Relaxed structures: ThTc2Si2

In strained ThTc2Si2, one Th atom in 5 was replaced by Sr, Y or La. All runs used one cell of 25 atoms, in which the atoms and the lattice normal to the strained plane relaxed.

ThTc2Si2 (I4/mmm), under +1.6% of biaxial strain in the (001) plane (on the ordered crystal's own axes), relaxed in PBEsol:
{"group": "I4/mmm", "cell": {"a": 4.259, "c": 9.634}, "sites": [["Si", "4e", 0, 0, 0.3687], ["Tc", "4d", 0, 0.5, 0.25], ["Th", "2a", 0, 0, 0]]}

ThTc2Si2 (I4/mmm), under +1.6% of biaxial strain in the (001) plane (on the ordered crystal's own axes), relaxed in r2SCAN:
{"group": "I4/mmm", "cell": {"a": 4.259, "c": 9.781}, "sites": [["Si", "4e", 0, 0, 0.3674], ["Tc", "4d", 0, 0.5, 0.25], ["Th", "2a", 0, 0, 0]]}

Sr substituting for Th in ThTc2Si2 (I4/mmm), under +1.6% of biaxial strain in the (001) plane (on the ordered crystal's own axes), 1 in 5, relaxed in PBEsol:
{"group": "I4/m", "cell": {"a": 9.522, "c": 9.7}, "sites": [["Si", "4e", 0, 0, 0.3702], ["Si", "16i", 0.0993, 0.7009, 0.1325], ["Sr", "2a", 0, 0, 0], ["Tc", "4d", 0, 0.5, 0.25], ["Tc", "16i", 0.1, 0.2, 0.2535], ["Th", "8h", 0.0982, 0.7004, 0.5]]}

Sr substituting for Th in ThTc2Si2 (I4/mmm), under +1.6% of biaxial strain in the (001) plane (on the ordered crystal's own axes), 1 in 5, relaxed in r2SCAN:
{"group": "I4/m", "cell": {"a": 9.522, "c": 9.868}, "sites": [["Si", "4e", 0, 0, 0.37], ["Si", "16i", 0.0994, 0.7008, 0.1343], ["Sr", "2a", 0, 0, 0], ["Tc", "4d", 0, 0.5, 0.25], ["Tc", "16i", 0.0998, 0.1995, 0.2537], ["Th", "8h", 0.0984, 0.7002, 0.5]]}

Y substituting for Th in ThTc2Si2 (I4/mmm), under +1.6% of biaxial strain in the (001) plane (on the ordered crystal's own axes), 1 in 5, relaxed in PBEsol:
{"group": "I4/m", "cell": {"a": 9.522, "c": 9.604}, "sites": [["Si", "4e", 0, 0, 0.368], ["Si", "16i", 0.1002, 0.7008, 0.1311], ["Tc", "4d", 0, 0.5, 0.25], ["Tc", "16i", 0.0996, 0.1999, 0.2498], ["Th", "8h", 0.0986, 0.7003, 0.5], ["Y", "2a", 0, 0, 0]]}

Y substituting for Th in ThTc2Si2 (I4/mmm), under +1.6% of biaxial strain in the (001) plane (on the ordered crystal's own axes), 1 in 5, relaxed in r2SCAN:
{"group": "I4/m", "cell": {"a": 9.522, "c": 9.751}, "sites": [["Si", "4e", 0, 0, 0.3673], ["Si", "16i", 0.1001, 0.701, 0.1323], ["Tc", "4d", 0, 0.5, 0.25], ["Tc", "16i", 0.0996, 0.1998, 0.25], ["Th", "8h", 0.0987, 0.7002, 0.5], ["Y", "2a", 0, 0, 0]]}

La substituting for Th in ThTc2Si2 (I4/mmm), under +1.6% of biaxial strain in the (001) plane (on the ordered crystal's own axes), 1 in 5, relaxed in PBEsol:
{"group": "I4/m", "cell": {"a": 9.522, "c": 9.673}, "sites": [["La", "2a", 0, 0, 0], ["Si", "4e", 0, 0, 0.3696], ["Si", "16i", 0.0991, 0.7009, 0.1321], ["Tc", "4d", 0, 0.5, 0.25], ["Tc", "16i", 0.1004, 0.2002, 0.2526], ["Th", "8h", 0.0992, 0.7003, 0.5]]}

La substituting for Th in ThTc2Si2 (I4/mmm), under +1.6% of biaxial strain in the (001) plane (on the ordered crystal's own axes), 1 in 5, relaxed in r2SCAN:
{"group": "I4/m", "cell": {"a": 9.522, "c": 9.837}, "sites": [["La", "2a", 0, 0, 0], ["Si", "4e", 0, 0, 0.369], ["Si", "16i", 0.0991, 0.7009, 0.1338], ["Tc", "4d", 0, 0.5, 0.25], ["Tc", "16i", 0.1003, 0.2, 0.2529], ["Th", "8h", 0.0991, 0.7003, 0.5]]}
